Computed properties of HfFeNiSi2 (Cccm)

HfFeNiSi2 was derived from HfCoNiSi2 (Cccm; itself made from Co2HfSi2 by substitution) by replacing Co by Fe.

r2SCAN: meta-GGA DFT (VASP), gave the structure
PBEsol: plane-wave DFT (VASP), relaxed for itself
SevenNet-l3i5: machine-learned potential, relaxed for itself

Computing times, on virtual CPUs of a shared Intel Xeon server
Method | k-points | One run
r2SCAN (VASP) | 7×7×6 | 3.7 min on 8 CPUs
PBEsol (VASP) | 7×7×6 | 2.9 min on 2 CPUs
SCAN (VASP) | 7×7×6 | 9.5 min on 4 CPUs
SevenNet-l3i5 | n/a | under 1 s on 1 CPU
One run is the wall time to compute the 10-atom cell from scratch, at fixed geometry with those k-points, plus any analysis of its bands, orbitals and charges, which differs between methods.

The properties listed below are for a state with no moment on Fe or Ni. The density of states is a broadened average over interpolated bands, and can be 20% or more from the value at the Fermi level itself.

The crystal is orthorhombic (Cccm). Its primitive cell in fractional coordinates:
a, b, c = 5.389, 5.389, 5.373 Å; α, β, γ = 90°, 90°, 121.63°
Si 0.3719 0.1182 0
Si 0.6281 0.8818 0
Si 0.8818 0.6281 0.5
Si 0.1182 0.3719 0.5
Fe 0 0 0.75
Fe 0 0 0.25
Ni 0.5 0.5 0.75
Ni 0.5 0.5 0.25
Hf 0 0.5 0
Hf 0.5 0 0.5

At 0 K, SevenNet-l3i5 finds no imaginary vibration in a supercell of 80 atoms.

Property | r2SCAN | PBEsol | SevenNet-l3i5
Formation energy (eV/atom) | −0.623 | −0.778 | −0.733
Volume per atom (Å³) | 13.28 | 13.20 | 13.65
Bulk modulus (GPa) | n/a | n/a | 192
Density of states at E_F (states/eV per atom) | 0.47 | 0.55 | n/a

It has no band gap in r2SCAN, and the states at the Fermi level are mainly Fe d and Ni d.